Relaxed structures: PbTiO3

Hydrostatic pressure was applied to PbTiO3. The atoms and the lattice relaxed at each pressure.

PbTiO3 (P4mm), relaxed in AM05 (SIESTA):
{"group": "P4mm", "cell": {"a": 3.903, "c": 4.109}, "sites": [["O", "1a", 0, 0, 0.1076], ["O", "2c", 0, 0.5, 0.6121], ["Pb", "1b", 0.5, 0.5, 0.0211], ["Ti", "1a", 0, 0, 0.5445]]}

PbTiO3 (P4mm), at 4 GPa, relaxed in r2SCAN (VASP):
{"group": "P4mm", "cell": {"a": 3.891, "c": 4.047}, "sites": [["O", "1a", 0, 0, 0.1034], ["O", "2c", 0, 0.5, 0.6141], ["Pb", "1b", 0.5, 0.5, 0.0175], ["Ti", "1a", 0, 0, 0.5483]]}

PbTiO3 (P4mm), at 4 GPa, relaxed in AM05 (SIESTA):
{"group": "P4mm", "cell": {"a": 3.893, "c": 3.974}, "sites": [["O", "1a", 0, 0, 0.0947], ["O", "2c", 0, 0.5, 0.6026], ["Pb", "1b", 0.5, 0.5, 0.0431], ["Ti", "1a", 0, 0, 0.5544]]}

PbTiO3 (P4mm), at 8 GPa, relaxed in r2SCAN (VASP):
{"group": "P4mm", "cell": {"a": 3.876, "c": 3.962}, "sites": [["O", "1a", 0, 0, 0.0954], ["O", "2c", 0, 0.5, 0.6081], ["Pb", "1b", 0.5, 0.5, 0.0311], ["Ti", "1a", 0, 0, 0.5546]]}

PbTiO3 (P4mm), at 8 GPa, relaxed in AM05 (SIESTA):
{"group": "P4mm", "cell": {"a": 3.875, "c": 3.913}, "sites": [["O", "1a", 0, 0, 0.0884], ["O", "2c", 0, 0.5, 0.5965], ["Pb", "1b", 0.5, 0.5, 0.0556], ["Ti", "1a", 0, 0, 0.5604]]}

PbTiO3 (P4mm), at 16 GPa, relaxed in r2SCAN (VASP):
{"group": "P4mm", "cell": {"a": 3.842, "c": 3.871}, "sites": [["O", "1a", 0, 0, 0.0866], ["O", "2c", 0, 0.5, 0.5983], ["Pb", "1b", 0.5, 0.5, 0.0508], ["Ti", "1a", 0, 0, 0.5634]]}

PbTiO3 (P4mm), at 16 GPa, relaxed in PBEsol (VASP):
{"group": "P4mm", "cell": {"a": 3.823, "c": 3.85}, "sites": [["O", "1a", 0, 0, 0.085], ["O", "2c", 0, 0.5, 0.5975], ["Pb", "1b", 0.5, 0.5, 0.0541], ["Ti", "1a", 0, 0, 0.5632]]}

PbTiO3 (P4mm), at 16 GPa, relaxed in AM05 (SIESTA):
{"group": "P4mm", "cell": {"a": 3.837, "c": 3.846}, "sites": [["O", "1a", 0, 0, 0.0826], ["O", "2c", 0, 0.5, 0.5885], ["Pb", "1b", 0.5, 0.5, 0.069], ["Ti", "1a", 0, 0, 0.5688]]}
